Relaxed structures: HfO2

In HfO2, one Hf atom in 16 was replaced by Si, Ti or Cu. All runs used one cell of 48 atoms, in which the atoms and the lattice relaxed.

HfO2 (Pnma), relaxed in r2SCAN:
{"group": "Pnma", "cell": {"a": 5.541, "b": 3.317, "c": 6.468}, "sites": [["Hf", "4c", 0.2479, 0.25, 0.109], ["O", "4c", 0.0225, 0.75, 0.3404], ["O", "4c", 0.1398, 0.75, 0.9243]]}

HfO2 (Pnma), relaxed in r2SCAN+D3(BJ)-ATM:
{"group": "Pnma", "cell": {"a": 5.534, "b": 3.309, "c": 6.457}, "sites": [["Hf", "4c", 0.2475, 0.25, 0.1096], ["O", "4c", 0.023, 0.75, 0.34], ["O", "4c", 0.14, 0.75, 0.9247]]}

HfO2 (Pnma), relaxed in PBE0:
{"group": "Pnma", "cell": {"a": 5.535, "b": 3.318, "c": 6.468}, "sites": [["Hf", "4c", 0.2485, 0.25, 0.1081], ["O", "4c", 0.0216, 0.75, 0.3407], ["O", "4c", 0.1396, 0.75, 0.9239]]}

Si substituting for Hf in HfO2 (Pnma), 1 in 16, relaxed in r2SCAN:
48
Lattice="-5.343 0 -6.3627 5.6439 0 -6.62 5.4935 -6.7482 -0.1286" pbc="T T T"
O 0.862 -0.697 -12.546
O 2.876 -2.277 -11.955
O 5.694 -5.905 -10.734
Hf 1.639 -0.784 -10.493
O 3.679 -4.232 -10.303
Hf 1.571 -4.099 -10.319
O 2.083 -5.905 -9.386
O 7.9 -5.905 -9.369
O 2.292 -2.418 -9.328
Hf 4.325 -5.905 -9.102
Hf 4.365 -2.544 -9.112
O 5.876 -4.24 -8.801
O 0.382 -0.822 -8.672
O 0.489 -3.81 -8.616
O 2.962 -4.329 -7.593
O -2.532 -0.732 -7.464
Hf 1.377 -5.905 -7.361
Hf 6.998 -2.524 -7.354
O 2.925 -1.023 -7.432
Hf 7.199 -5.905 -7.332
Hf 1.505 -2.537 -7.225
O 4.945 -5.905 -7.087
O 4.858 -2.672 -7.052
O -0.636 -2.39 -6.923
O 0.712 -4.364 -6.055
O 6.482 -4.287 -5.971
O 8.735 -5.905 -5.929
Hf 4.258 -4.305 -5.875
Hf 4.185 -1.014 -5.827
O 0.988 -0.774 -5.843
Hf -1.309 -4.047 -5.698
Hf -1.236 -0.756 -5.746
O 2.706 -5.905 -5.465
O 2.725 -2.784 -5.463
O 5.417 -2.435 -4.43
O 5.298 -5.905 -4.324
O -0.076 -2.626 -4.302
Hf 1.489 -4.277 -4.002
Hf 1.42 -0.963 -3.828
O 3.529 -0.829 -3.812
O 3.695 -4.32 -3.716
O -1.799 -0.741 -3.588
Si 4.037 -5.905 -3.096
O 2.142 -2.643 -2.836
Hf 4.215 -2.518 -2.62
O 0.339 -1.251 -2.124
O 4.705 -5.905 -1.618
O 2.774 -4.038 -0.941

Si substituting for Hf in HfO2 (Pnma), 1 in 16, relaxed in PBEsol:
48
Lattice="-5.3457 0 -6.3443 5.6218 0 -6.5799 5.4837 -6.7029 -0.1178" pbc="T T T"
O 0.855 -0.699 -12.497
O 2.844 -2.272 -11.887
O 5.644 -5.865 -10.702
Hf 1.618 -0.779 -10.456
Hf 1.556 -4.066 -10.288
O 3.66 -4.198 -10.243
O 2.067 -5.865 -9.348
O 7.858 -5.865 -9.318
O 2.26 -2.398 -9.278
Hf 4.287 -5.865 -9.038
Hf 4.332 -2.526 -9.045
O 5.851 -4.223 -8.745
O 0.471 -3.802 -8.58
O 0.367 -0.805 -8.627
O 2.961 -4.297 -7.563
O 2.92 -1.019 -7.405
O -2.522 -0.73 -7.445
Hf 1.367 -5.865 -7.337
Hf 7.147 -5.865 -7.3
Hf 6.972 -2.509 -7.315
Hf 1.488 -2.518 -7.198
O 4.921 -5.865 -7.033
O 4.839 -2.645 -7.006
O -0.645 -2.382 -6.888
O 0.717 -4.328 -6.034
O 6.454 -4.251 -5.952
O 8.661 -5.865 -5.865
Hf 4.246 -4.268 -5.826
Hf 4.175 -0.988 -5.792
O 0.97 -0.777 -5.834
Hf -1.309 -4.039 -5.674
Hf -1.238 -0.759 -5.709
O 2.686 -5.865 -5.431
O 2.705 -2.755 -5.425
O 5.4 -2.42 -4.401
O 5.294 -5.865 -4.294
O -0.084 -2.607 -4.284
Hf 1.48 -4.248 -3.994
Hf 1.418 -0.961 -3.826
O 3.522 -0.829 -3.781
O 3.682 -4.284 -3.692
O -1.802 -0.743 -3.574
Si 4.028 -5.865 -3.056
O 2.122 -2.629 -2.816
Hf 4.194 -2.501 -2.583
O 0.333 -1.225 -2.118
O 4.681 -5.865 -1.558
O 2.782 -4.009 -0.943

Si substituting for Hf in HfO2 (Pnma), 1 in 16, relaxed in r2SCAN+D3(BJ)-ATM:
48
Lattice="-5.344 0 -6.35 5.6331 0 -6.5967 5.4885 -6.7285 -0.1234" pbc="T T T"
O 0.857 -0.697 -12.514
O 2.859 -2.274 -11.915
O 5.67 -5.887 -10.711
Hf 1.629 -0.782 -10.467
O 3.67 -4.217 -10.268
Hf 1.563 -4.086 -10.296
O 2.074 -5.887 -9.362
O 7.881 -5.887 -9.339
O 2.277 -2.41 -9.3
Hf 4.308 -5.887 -9.068
Hf 4.348 -2.533 -9.075
O 5.865 -4.233 -8.768
O 0.482 -3.807 -8.591
O 0.377 -0.814 -8.644
O 2.962 -4.314 -7.575
O -2.527 -0.732 -7.452
O 2.925 -1.024 -7.416
Hf 1.369 -5.887 -7.345
Hf 7.175 -5.887 -7.312
Hf 6.986 -2.518 -7.33
Hf 1.497 -2.529 -7.206
O 4.932 -5.887 -7.057
O 4.849 -2.661 -7.025
O -0.639 -2.386 -6.902
O 0.712 -4.35 -6.041
O 6.47 -4.273 -5.958
O 8.702 -5.887 -5.897
Hf 4.251 -4.289 -5.85
Hf 4.18 -1.003 -5.808
O 0.982 -0.773 -5.834
Hf -1.309 -4.044 -5.684
Hf -1.237 -0.757 -5.727
O 2.695 -5.887 -5.445
O 2.714 -2.773 -5.442
O 5.407 -2.431 -4.414
O 5.293 -5.887 -4.305
O -0.081 -2.615 -4.291
Hf 1.484 -4.265 -3.994
Hf 1.419 -0.961 -3.823
O 3.525 -0.829 -3.795
O 3.689 -4.307 -3.7
O -1.8 -0.739 -3.576
Si 4.031 -5.887 -3.076
O 2.133 -2.636 -2.827
Hf 4.203 -2.513 -2.602
O 0.338 -1.239 -2.118
O 4.69 -5.887 -1.594
O 2.781 -4.022 -0.943

Si substituting for Hf in HfO2 (Pnma), 1 in 16, relaxed in HSE06:
48
Lattice="-5.3287 0 -6.3641 5.6412 0 -6.6318 5.4849 -6.755 -0.1339" pbc="T T T"
O 0.868 -0.698 -12.553
O 2.889 -2.277 -11.972
O 5.71 -5.911 -10.737
Hf 1.646 -0.785 -10.499
O 3.679 -4.239 -10.321
Hf 1.572 -4.103 -10.321
O 2.087 -5.911 -9.393
O 7.902 -5.911 -9.386
O 2.303 -2.422 -9.337
Hf 4.336 -5.911 -9.124
Hf 4.374 -2.551 -9.136
O 5.868 -4.237 -8.82
O 0.383 -0.829 -8.686
O 0.495 -3.803 -8.622
O 2.952 -4.335 -7.597
O -2.533 -0.731 -7.463
Hf 1.383 -5.911 -7.364
Hf 6.993 -2.524 -7.362
O 2.912 -1.018 -7.433
Hf 7.209 -5.911 -7.337
Hf 1.508 -2.543 -7.228
O 4.947 -5.911 -7.107
O 4.852 -2.676 -7.068
O -0.633 -2.391 -6.934
O 0.712 -4.368 -6.055
O 8.75 -5.911 -5.95
O 6.475 -4.291 -5.973
Hf 4.253 -4.315 -5.893
Hf 4.177 -1.028 -5.837
Hf -1.232 -0.751 -5.759
O 0.99 -0.775 -5.84
Hf -1.308 -4.038 -5.703
O 2.713 -5.911 -5.474
O 2.733 -2.789 -5.474
O 5.416 -2.435 -4.44
O 5.29 -5.911 -4.34
O -0.069 -2.631 -4.306
Hf 1.49 -4.281 -4.001
Hf 1.416 -0.963 -3.824
O 3.523 -0.827 -3.823
O 3.694 -4.324 -3.729
O -1.791 -0.742 -3.595
Si 4.034 -5.911 -3.115
O 2.147 -2.644 -2.839
Hf 4.218 -2.515 -2.638
O 0.339 -1.263 -2.124
O 4.711 -5.911 -1.646
O 2.755 -4.048 -0.935

Si substituting for Hf in HfO2 (Pnma), 1 in 16, relaxed in PBE0:
48
Lattice="-5.3317 0 -6.3646 5.642 0 -6.6303 5.4869 -6.7539 -0.1328" pbc="T T T"
O 0.867 -0.698 -12.553
O 2.887 -2.277 -11.97
O 5.709 -5.91 -10.738
Hf 1.645 -0.785 -10.498
O 3.679 -4.238 -10.319
Hf 1.571 -4.103 -10.322
O 2.086 -5.91 -9.392
O 7.903 -5.91 -9.384
O 2.301 -2.421 -9.337
Hf 4.335 -5.91 -9.122
Hf 4.373 -2.549 -9.132
O 5.869 -4.237 -8.818
O 0.382 -0.828 -8.685
O 0.494 -3.804 -8.622
O 2.953 -4.334 -7.597
O -2.533 -0.732 -7.464
Hf 1.382 -5.91 -7.364
Hf 6.994 -2.523 -7.361
O 2.914 -1.019 -7.433
Hf 7.208 -5.91 -7.337
Hf 1.507 -2.542 -7.228
O 4.946 -5.91 -7.105
O 4.853 -2.675 -7.066
O -0.634 -2.39 -6.933
O 0.712 -4.368 -6.056
O 6.477 -4.291 -5.973
O 8.749 -5.91 -5.947
Hf 4.254 -4.314 -5.891
Hf 4.179 -1.026 -5.836
Hf -1.233 -0.752 -5.758
O 0.99 -0.774 -5.841
Hf -1.308 -4.039 -5.703
O 2.712 -5.91 -5.473
O 2.732 -2.789 -5.472
O 5.417 -2.435 -4.439
O 5.292 -5.91 -4.338
O -0.07 -2.63 -4.306
Hf 1.49 -4.28 -4.001
Hf 1.416 -0.963 -3.824
O 3.524 -0.827 -3.821
O 3.694 -4.324 -3.727
O -1.792 -0.741 -3.594
Si 4.035 -5.91 -3.112
O 2.146 -2.644 -2.839
Hf 4.218 -2.516 -2.635
O 0.339 -1.261 -2.124
O 4.71 -5.91 -1.643
O 2.758 -4.046 -0.935

Ti substituting for Hf in HfO2 (Pnma), 1 in 16, relaxed in r2SCAN:
48
Lattice="-5.4863 0 -6.4121 5.5704 0 -6.484 5.5283 -6.6259 -0.036" pbc="T T T"
O 0.81 -0.788 -12.428
O 2.704 -2.387 -11.836
O 5.491 -5.798 -10.726
Hf 1.465 -4.118 -10.368
Hf 1.481 -0.808 -10.396
O 3.605 -4.135 -10.19
O 2.053 -5.798 -9.238
O 7.693 -5.798 -9.201
O 2.06 -2.469 -9.211
Hf 4.199 -5.798 -8.994
Hf 4.194 -2.476 -8.994
O 5.743 -4.171 -8.675
O 0.214 -4.145 -8.638
O 0.215 -0.798 -8.64
O 2.92 -4.161 -7.502
O -2.608 -0.808 -7.466
O 2.867 -0.939 -7.427
Hf 1.363 -5.798 -7.22
Hf 6.976 -5.798 -7.207
Hf 1.416 -2.498 -7.154
Hf 6.945 -2.472 -7.19
O 4.81 -5.798 -6.961
O 4.798 -2.506 -6.972
O -0.731 -2.463 -6.936
O 0.768 -4.181 -5.979
O 6.344 -4.148 -5.966
O 0.816 -0.822 -5.93
Hf 4.195 -4.157 -5.764
Hf -1.349 -4.137 -5.757
Hf 4.179 -0.832 -5.793
Hf -1.333 -0.813 -5.728
O 8.253 -5.798 -5.502
O 2.658 -5.798 -5.426
O 2.662 -2.582 -5.388
O 5.384 -5.798 -4.274
O -0.111 -2.493 -4.254
O 5.417 -2.476 -4.29
Hf 1.439 -4.162 -3.948
Hf 1.423 -0.851 -3.92
O 3.605 -4.196 -3.676
O 3.563 -0.834 -3.742
O -1.923 -0.774 -3.64
O 2.018 -2.5 -2.763
Ti 4.197 -5.798 -2.674
Hf 4.152 -2.493 -2.546
O 0.172 -0.825 -2.19
O 2.825 -4.03 -0.979
O 4.66 -5.798 -0.672

Ti substituting for Hf in HfO2 (Pnma), 1 in 16, relaxed in PBEsol:
48
Lattice="-5.4781 0 -6.4037 5.5476 0 -6.4632 5.5128 -6.5767 -0.0298" pbc="T T T"
O 0.801 -0.785 -12.404
O 2.679 -2.378 -11.802
O 5.457 -5.755 -10.703
Hf 1.454 -4.094 -10.362
Hf 1.47 -0.802 -10.384
O 3.588 -4.104 -10.155
O 2.037 -5.755 -9.217
O 7.656 -5.755 -9.179
O 2.034 -2.454 -9.191
Hf 4.172 -5.755 -8.953
Hf 4.163 -2.455 -8.952
O 0.196 -4.131 -8.62
O 5.719 -4.139 -8.646
O 0.206 -0.793 -8.616
O 2.914 -4.128 -7.487
O -2.599 -0.805 -7.457
O 2.866 -0.93 -7.42
Hf 1.347 -5.755 -7.214
Hf 6.943 -5.755 -7.198
Hf 6.914 -2.455 -7.177
Hf 1.402 -2.478 -7.147
O 4.789 -5.755 -6.933
O 4.778 -2.486 -6.943
O -0.735 -2.447 -6.914
O 0.766 -4.147 -5.971
O 6.325 -4.116 -5.96
O 0.812 -0.816 -5.931
Hf 4.169 -0.826 -5.759
Hf -1.344 -4.106 -5.729
Hf 4.185 -4.126 -5.729
Hf -1.328 -0.807 -5.7
O 8.208 -5.755 -5.467
O 2.639 -5.755 -5.408
O 2.645 -2.554 -5.368
O 5.364 -5.755 -4.27
O -0.121 -2.469 -4.251
O 5.392 -2.464 -4.281
Hf 1.435 -4.13 -3.95
Hf 1.419 -0.839 -3.929
O 3.59 -4.166 -3.66
O 3.553 -0.829 -3.722
O -1.923 -0.766 -3.631
O 1.999 -2.478 -2.758
Ti 4.178 -5.755 -2.636
Hf 4.128 -2.477 -2.519
O 0.161 -0.802 -2.186
O 2.832 -4.002 -0.987
O 4.645 -5.755 -0.645

Ti substituting for Hf in HfO2 (Pnma), 1 in 16, relaxed in r2SCAN+D3(BJ)-ATM:
48
Lattice="-5.4816 0 -6.4034 5.5598 0 -6.4703 5.5207 -6.609 -0.0334" pbc="T T T"
O 0.806 -0.788 -12.407
O 2.693 -2.385 -11.812
O 5.475 -5.783 -10.709
Hf 1.46 -4.11 -10.355
Hf 1.475 -0.806 -10.381
O 3.597 -4.124 -10.168
O 2.046 -5.783 -9.221
O 7.676 -5.783 -9.184
O 2.05 -2.464 -9.195
Hf 4.188 -5.783 -8.972
Hf 4.181 -2.469 -8.971
O 5.732 -4.16 -8.656
O 0.207 -4.139 -8.623
O 0.212 -0.797 -8.622
O 2.917 -4.149 -7.49
O -2.604 -0.808 -7.457
O 2.866 -0.936 -7.418
Hf 1.356 -5.783 -7.209
Hf 6.962 -5.783 -7.196
Hf 6.931 -2.466 -7.177
Hf 1.411 -2.49 -7.143
O 4.789 -2.499 -6.955
O 4.8 -5.783 -6.945
O -0.732 -2.458 -6.922
O 0.767 -4.169 -5.971
O 6.334 -4.137 -5.958
O 0.814 -0.82 -5.924
Hf 4.173 -0.83 -5.777
Hf -1.347 -4.127 -5.743
Hf 4.189 -4.146 -5.748
Hf -1.332 -0.811 -5.714
O 8.232 -5.783 -5.483
O 2.649 -5.783 -5.414
O 2.654 -2.572 -5.376
O 5.374 -5.783 -4.268
O 5.405 -2.472 -4.283
O -0.115 -2.485 -4.249
Hf 1.436 -4.151 -3.944
Hf 1.421 -0.847 -3.918
O 3.598 -4.185 -3.667
O 3.558 -0.832 -3.731
O -1.923 -0.772 -3.634
O 2.011 -2.493 -2.758
Ti 4.189 -5.783 -2.66
Hf 4.142 -2.488 -2.534
O 0.168 -0.817 -2.186
O 2.827 -4.021 -0.982
O 4.653 -5.783 -0.661

Ti substituting for Hf in HfO2 (Pnma), 1 in 16, relaxed in HSE06:
48
Lattice="-5.473 0 -6.4043 5.5668 0 -6.4847 5.5199 -6.6296 -0.0402" pbc="T T T"
O 0.812 -0.785 -12.419
O 2.712 -2.379 -11.83
O 5.498 -5.801 -10.719
Hf 1.467 -4.117 -10.355
Hf 1.486 -0.806 -10.387
O 3.606 -4.137 -10.192
O 2.059 -5.801 -9.236
O 7.703 -5.801 -9.196
O 2.068 -2.468 -9.205
Hf 4.204 -5.801 -8.999
Hf 4.2 -2.479 -8.999
O 5.739 -4.175 -8.676
O 0.221 -4.144 -8.633
O 0.219 -0.797 -8.636
O 2.914 -4.166 -7.498
O -2.606 -0.806 -7.457
O 2.856 -0.946 -7.416
Hf 1.366 -5.801 -7.216
Hf 6.976 -5.801 -7.204
Hf 6.941 -2.471 -7.185
Hf 1.421 -2.501 -7.144
O 4.809 -5.801 -6.964
O 4.794 -2.509 -6.975
O -0.726 -2.463 -6.935
O 0.765 -4.188 -5.975
O 6.337 -4.151 -5.96
O 0.817 -0.822 -5.92
Hf 4.189 -4.16 -5.771
Hf -1.348 -4.14 -5.761
Hf 4.171 -0.832 -5.802
Hf -1.331 -0.812 -5.73
O 8.256 -5.801 -5.512
O 2.661 -5.801 -5.425
O 2.665 -2.593 -5.386
O 5.378 -5.801 -4.268
O 5.417 -2.476 -4.289
O -0.103 -2.497 -4.249
Hf 1.439 -4.166 -3.942
Hf 1.42 -0.856 -3.91
O 3.608 -4.203 -3.674
O 3.559 -0.835 -3.747
O -1.912 -0.769 -3.634
O 2.022 -2.504 -2.761
Ti 4.2 -5.801 -2.695
Hf 4.153 -2.493 -2.555
O 0.174 -0.829 -2.189
O 2.809 -4.026 -0.972
O 4.645 -5.801 -0.697

Ti substituting for Hf in HfO2 (Pnma), 1 in 16, relaxed in PBE0:
48
Lattice="-5.4749 0 -6.4045 5.5689 0 -6.4851 5.5219 -6.6297 -0.0403" pbc="T T T"
O 0.813 -0.784 -12.421
O 2.712 -2.378 -11.83
O 5.499 -5.801 -10.72
Hf 1.468 -4.116 -10.356
Hf 1.487 -0.806 -10.388
O 3.607 -4.137 -10.192
O 2.059 -5.801 -9.237
O 7.706 -5.801 -9.197
O 2.069 -2.468 -9.207
Hf 4.205 -5.801 -8.999
Hf 4.201 -2.479 -8.999
O 5.742 -4.175 -8.676
O 0.223 -4.142 -8.633
O 0.22 -0.797 -8.636
O 2.916 -4.167 -7.499
O -2.606 -0.806 -7.459
O 2.857 -0.947 -7.417
Hf 1.366 -5.801 -7.217
Hf 6.979 -5.801 -7.205
Hf 6.943 -2.471 -7.186
Hf 1.421 -2.501 -7.146
O 4.811 -5.801 -6.964
O 4.796 -2.51 -6.975
O -0.726 -2.463 -6.935
O 0.766 -4.188 -5.976
O 6.34 -4.151 -5.961
O 0.818 -0.822 -5.92
Hf 4.191 -4.16 -5.77
Hf -1.348 -4.14 -5.761
Hf 4.173 -0.832 -5.801
Hf -1.331 -0.812 -5.73
O 8.259 -5.801 -5.512
O 2.661 -5.801 -5.424
O 2.665 -2.594 -5.385
O 5.379 -5.801 -4.268
O -0.104 -2.497 -4.25
O 5.418 -2.476 -4.29
Hf 1.44 -4.166 -3.944
Hf 1.421 -0.856 -3.911
O 3.61 -4.204 -3.673
O 3.56 -0.835 -3.747
O -1.912 -0.768 -3.633
O 2.022 -2.505 -2.762
Ti 4.201 -5.801 -2.695
Hf 4.154 -2.493 -2.554
O 0.176 -0.83 -2.188
O 2.81 -4.025 -0.972
O 4.646 -5.801 -0.699

Cu substituting for Hf in HfO2 (Pnma), 1 in 16, spin-polarized, relaxed in r2SCAN (doubtful):
48
Lattice="-5.5273 0 -6.4389 5.5992 0 -6.5006 5.5632 -6.5825 -0.0309" pbc="T T T"
O 0.803 -0.811 -12.459
O 2.696 -2.369 -11.841
O 5.489 -5.76 -10.765
Hf 1.472 -0.83 -10.456
Hf 1.508 -4.097 -10.439
O 3.644 -4.089 -10.211
O 2.077 -5.76 -9.268
O 7.485 -5.76 -9.273
O 2.059 -2.456 -9.248
Hf 4.216 -5.76 -9.013
Hf 4.189 -2.401 -9.018
O 0.255 -4.135 -8.67
O 5.761 -4.109 -8.712
O 0.197 -0.828 -8.681
O 2.922 -4.123 -7.504
O -2.642 -0.814 -7.474
O 2.85 -0.929 -7.427
Hf 1.359 -5.76 -7.236
Hf 7.025 -5.76 -7.197
Hf 1.412 -2.48 -7.188
Hf 6.976 -2.457 -7.219
O 4.837 -5.76 -6.99
O -0.758 -2.461 -6.966
O 4.805 -2.476 -6.997
O 0.767 -4.126 -5.989
O 6.37 -4.106 -6.002
O 0.807 -0.831 -5.971
Hf -1.354 -4.124 -5.783
Hf 4.213 -4.13 -5.759
Hf 4.209 -0.813 -5.814
Hf -1.35 -0.806 -5.728
O 2.658 -5.76 -5.455
O 8.253 -5.76 -5.458
O 2.66 -2.568 -5.371
O 5.489 -5.76 -4.405
O 5.421 -2.531 -4.297
O -0.142 -2.405 -4.266
Hf 1.436 -4.107 -3.987
Hf 1.472 -0.84 -3.97
O 3.608 -0.848 -3.742
O 3.588 -4.245 -3.646
O -1.975 -0.692 -3.615
O 2.023 -2.481 -2.778
Cu 4.561 -5.76 -2.738
Hf 4.153 -2.536 -2.548
O 0.219 -0.801 -2.2
O 2.814 -4.008 -0.957
O 4.708 -5.76 -0.558

Cu substituting for Hf in HfO2 (Pnma), 1 in 16, spin-polarized, relaxed in PBEsol:
48
Lattice="-5.5092 0 -6.3933 5.6023 0 -6.4729 5.5557 -6.5538 -0.0398" pbc="T T T"
O 0.837 -0.784 -12.39
O 2.706 -2.368 -11.767
O 5.44 -5.735 -10.754
Hf 1.531 -4.055 -10.399
Hf 1.491 -0.79 -10.368
O 3.639 -4.07 -10.148
O 2.067 -5.735 -9.238
O 7.505 -5.735 -9.223
O 2.069 -2.431 -9.192
Hf 4.208 -5.735 -8.963
Hf 4.205 -2.409 -8.953
O 5.733 -4.047 -8.666
O 0.283 -4.084 -8.627
O 0.177 -0.868 -8.626
O 2.936 -4.104 -7.478
O 2.859 -0.94 -7.375
O -2.619 -0.811 -7.438
Hf 1.382 -5.735 -7.205
Hf 7.041 -5.735 -7.222
Hf 1.412 -2.471 -7.15
Hf 6.967 -2.444 -7.19
O 4.846 -5.735 -6.966
O -0.742 -2.461 -6.901
O 4.813 -2.454 -6.941
O 0.791 -4.132 -5.957
O 6.369 -4.108 -5.978
O 0.814 -0.808 -5.939
Hf 4.227 -0.805 -5.758
Hf -1.329 -4.11 -5.718
Hf 4.219 -4.109 -5.728
Hf -1.336 -0.806 -5.688
O 8.27 -5.735 -5.457
O 2.683 -5.735 -5.429
O 2.659 -2.547 -5.334
O 5.439 -5.735 -4.387
O 5.417 -2.497 -4.301
O -0.138 -2.419 -4.262
Hf 1.485 -0.861 -3.965
Hf 1.445 -4.126 -3.935
O 3.592 -0.846 -3.715
O 3.611 -4.195 -3.643
O -1.945 -0.721 -3.603
O 2.023 -2.484 -2.759
Cu 4.575 -5.735 -2.726
Hf 4.159 -2.507 -2.52
O 0.237 -0.832 -2.194
O 2.813 -3.975 -0.942
O 4.703 -5.735 -0.626

Cu substituting for Hf in HfO2 (Pnma), 1 in 16, spin-polarized, relaxed in r2SCAN+D3(BJ)-ATM (doubtful):
48
Lattice="-5.5209 0 -6.4277 5.5907 0 -6.4877 5.5558 -6.5674 -0.03" pbc="T T T"
O 0.802 -0.808 -12.439
O 2.689 -2.365 -11.817
O 5.473 -5.746 -10.751
Hf 1.506 -4.087 -10.423
Hf 1.468 -0.827 -10.44
O 3.637 -4.079 -10.188
O 2.07 -5.746 -9.251
O 7.474 -5.746 -9.257
O 2.052 -2.449 -9.232
Hf 4.207 -5.746 -8.991
Hf 4.179 -2.394 -8.995
O 0.254 -4.123 -8.653
O 5.755 -4.101 -8.692
O 0.199 -0.824 -8.662
O 2.92 -4.114 -7.494
O -2.635 -0.812 -7.464
O 2.85 -0.929 -7.416
Hf 1.355 -5.746 -7.225
Hf 7.015 -5.746 -7.187
Hf 1.408 -2.474 -7.178
Hf 6.964 -2.452 -7.208
O 4.83 -5.746 -6.973
O -0.758 -2.454 -6.95
O 4.798 -2.471 -6.98
O 0.767 -4.117 -5.981
O 6.363 -4.097 -5.992
O 0.807 -0.828 -5.962
Hf -1.351 -4.114 -5.768
Hf 4.204 -0.811 -5.798
Hf 4.209 -4.121 -5.744
Hf -1.347 -0.805 -5.714
O 2.651 -5.746 -5.442
O 8.24 -5.746 -5.444
O 2.654 -2.561 -5.359
O 5.478 -5.746 -4.396
O 5.409 -2.525 -4.291
O -0.146 -2.4 -4.261
Hf 1.433 -4.099 -3.982
Hf 1.471 -0.838 -3.965
O 3.602 -0.846 -3.73
O 3.583 -4.238 -3.636
O -1.973 -0.688 -3.606
O 2.017 -2.476 -2.774
Cu 4.556 -5.746 -2.727
Hf 4.144 -2.531 -2.537
O 0.219 -0.802 -2.195
O 2.815 -3.997 -0.958
O 4.7 -5.746 -0.56
